Relaxed structures: CdSnAs2

In CdSnAs2, every As atom was replaced by P or Sb. Each began in the structure of CdSnAs2, and the atoms and the lattice relaxed within its symmetry.

CdSnSb2 (I-42d), relaxed in PBE (CP2K):
{"group": "I-42d", "cell": {"a": 6.667, "c": 13.184}, "sites": [["Cd", "4a", 0, 0, 0], ["Sb", "8d", 0.2475, 0.75, 0.125], ["Sn", "4b", 0, 0, 0.5]]}

CdSnP2 (I-42d), held on the lattice of CdSnAs2, relaxed in PBEsol (VASP):
{"group": "I-42d", "cell": {"a": 6.111, "c": 12.008}, "sites": [["Cd", "4a", 0, 0, 0], ["P", "8d", 0.2423, 0.75, 0.625], ["Sn", "4b", 0, 0, 0.5]]}
